Relaxed structures: In2GaAlO6

Biaxial strain was applied to In2GaAlO6 in the (001) plane. Positive strain is tensile. Indices refer to the conventional cell of the ordered crystal (Cm). The atoms and the rest of the lattice relaxed, so that the only stress is the imposed one.

In2GaAlO6 (Cm), +1.5% biaxial strain in the (001) plane, relaxed in PBEsol (VASP):
{"group": "Cm", "cell": {"a": 12.317, "b": 3.174, "c": 6.332, "beta": 106.73}, "sites": [["Al", "2a", 0.348, 0, 0.6856], ["Ga", "2a", 0.0959, 0, 0.7999], ["In", "2a", 0.1517, 0.5, 0.3323], ["In", "2a", 0.3714, 0.5, 0.177], ["O", "2a", 0.0107, 0.5, 0.7538], ["O", "2a", 0.1781, 0, 0.587], ["O", "2a", 0.1873, 0, 0.0999], ["O", "2a", 0.3322, 0.5, 0.4719], ["O", "2a", 0.343, 0.5, 0.8484], ["O", "2a", 0.4817, 0, 0.2443]]}

In2GaAlO6 (Cm), +3% biaxial strain in the (001) plane, relaxed in PBEsol (VASP):
{"group": "Cm", "cell": {"a": 12.499, "b": 3.221, "c": 6.262, "beta": 106.84}, "sites": [["Al", "2a", 0.3474, 0, 0.6868], ["Ga", "2a", 0.0926, 0, 0.7947], ["In", "2a", 0.1528, 0.5, 0.3271], ["In", "2a", 0.3785, 0.5, 0.1838], ["O", "2a", 0.0087, 0.5, 0.7497], ["O", "2a", 0.1791, 0, 0.5873], ["O", "2a", 0.1811, 0, 0.0978], ["O", "2a", 0.3309, 0.5, 0.4702], ["O", "2a", 0.3447, 0.5, 0.8508], ["O", "2a", 0.4842, 0, 0.2519]]}

In2GaAlO6 (Cm), +4.5% biaxial strain in the (001) plane, relaxed in PBEsol (VASP):
{"group": "Cm", "cell": {"a": 12.682, "b": 3.267, "c": 6.193, "beta": 106.66}, "sites": [["Al", "2a", 0.3467, 0, 0.6879], ["Ga", "2a", 0.0892, 0, 0.7905], ["In", "2a", 0.1543, 0.5, 0.3238], ["In", "2a", 0.3868, 0.5, 0.1907], ["O", "2a", 0.0062, 0.5, 0.7453], ["O", "2a", 0.1739, 0, 0.0955], ["O", "2a", 0.1799, 0, 0.5885], ["O", "2a", 0.3296, 0.5, 0.4673], ["O", "2a", 0.3459, 0.5, 0.853], ["O", "2a", 0.4875, 0, 0.2575]]}

In2GaAlO6 (Cm), +4.5% biaxial strain in the (001) plane, other dimensions held, relaxed in PBEsol (VASP):
{"group": "Cm", "cell": {"a": 12.681, "b": 3.267, "c": 6.422, "beta": 106.94}, "sites": [["Al", "2a", 0.3478, 0, 0.6881], ["Ga", "2a", 0.0921, 0, 0.7953], ["In", "2a", 0.1532, 0.5, 0.3287], ["In", "2a", 0.381, 0.5, 0.1842], ["O", "2a", 0.0087, 0.5, 0.7464], ["O", "2a", 0.1754, 0, 0.0971], ["O", "2a", 0.1798, 0, 0.5902], ["O", "2a", 0.3296, 0.5, 0.4659], ["O", "2a", 0.3479, 0.5, 0.852], ["O", "2a", 0.4844, 0, 0.2521]]}
